Relaxed structures: CO2

In CO2, every O atom was replaced by S, Se or Te. Each began in the structure of CO2, and the atoms and the lattice relaxed within its symmetry.

CO2 (Pbcn), relaxed in vdW-DF2 (SIESTA):
{"group": "Pbcn", "cell": {"a": 4.72, "b": 6.036, "c": 5.823}, "sites": [["C", "4c", 0, 0.3469, 0.75], ["O", "8d", 0.2132, 0.3476, 0.8619]]}

CSe2 (Pbcn), relaxed in vdW-DF2 (SIESTA):
{"group": "Pbcn", "cell": {"a": 6.278, "b": 8.143, "c": 7.583}, "sites": [["C", "4c", 0, 0.3608, 0.75], ["Se", "8d", 0.2349, 0.3574, 0.8746]]}
